Relaxed structures: ZrTiN2

In ZrTiN2, every Zr atom was replaced by Mo or Pt. Each began in the structure of ZrTiN2, and the atoms and the lattice relaxed within its symmetry.

MoTiN2 (R-3m), held on the lattice of ZrTiN2, relaxed in PBEsol (GPAW):
{"group": "R-3m", "cell": {"a": 3.106, "c": 15.138}, "sites": [["Mo", "3a", 0, 0, 0], ["N", "6c", 0, 0, 0.2461], ["Ti", "3b", 0, 0, 0.5]]}
